Computed properties of Rh3AuAl4 (P4/mmm)

The starting structure is a calculated one from the Alexandria database (agm005992735).

How was it computed?
The geometry is from r2SCAN (our DFT code, 500 eV cutoff) under symmetry constraints. Single-point runs followed with the hybrid HISS+SOC (our DFT code). Values from PBEsol (our DFT code) and the machine-learned potential PET-OMat-S follow a separate relaxation.

Computing times, on virtual CPUs of a shared AMD EPYC server
Method | k-points | One run
r2SCAN (our DFT code) | 12×12×3 | 35 s on 1 CPU
r2SCAN (VASP) | 12×12×3 | not given
PBEsol (our DFT code) | 12×12×3 | 35 s on 1 CPU
MS0 (VASP) | 12×12×3 | not given
r2SCAN+SOC (our DFT code) | 12×12×3 | 1.8 min on 1 CPU
HSE06 (our DFT code) | 10×10×3 | 66 s on 4 CPUs
HISS+SOC (our DFT code) | 10×10×3 | 1.9 min on 16 CPUs
PET-OMat-S | n/a | under 1 s on 1 CPU
One run is the wall time to compute the 8-atom cell from scratch, at fixed geometry with those k-points, plus any analysis of its bands, orbitals and charges, which differs between methods.

HISS+SOC tends to make a metal's bands too wide and its moments too large, so a GGA is often nearer to measurement. HISS is a doubly range-separated hybrid on PBE, with exact exchange only at middle range. The density of states is a broadened average over interpolated bands, and can be 20% or more from the value at the Fermi level itself.

Where are the atoms?
The crystal is tetragonal, P4/mmm (No. 123), with a = 2.973 Å, c = 12.595 Å. Its sites are Al 2h (1/2, 1/2, 0.1195), 2h (1/2, 1/2, 0.3574); Rh 1a (0, 0, 0), 2g (0, 0, 0.2399); Au 1b (0, 0, 1/2).

What is known of its stability?
At 0 K, PBEsol finds an imaginary vibration in a supercell of 256 atoms, which may only come from too few k-points.

What does the calculation predict?
Property | Method and value
Formation energy (eV/atom) | r2SCAN gives −0.939, PBEsol gives −0.894, PET-OMat-S gives −0.880
Volume per atom (Å³) | r2SCAN gives 13.92, PBEsol gives 13.83, PET-OMat-S gives 14.28
Bulk modulus (GPa) | PBEsol gives 188, PET-OMat-S gives 161
Density of states at E_F (states/eV per atom) | r2SCAN gives 0.25, PBEsol gives 0.27, HISS+SOC gives 0.18
Shear modulus (GPa) | PBEsol gives 79, PET-OMat-S gives 65
Debye temperature from elasticity (K) | PBEsol gives 407, PET-OMat-S gives 371
Highest phonon at Γ (cm⁻¹) | PBEsol gives 390, PET-OMat-S gives 374

It has no band gap in r2SCAN. It has none in HSE06 or HISS+SOC either.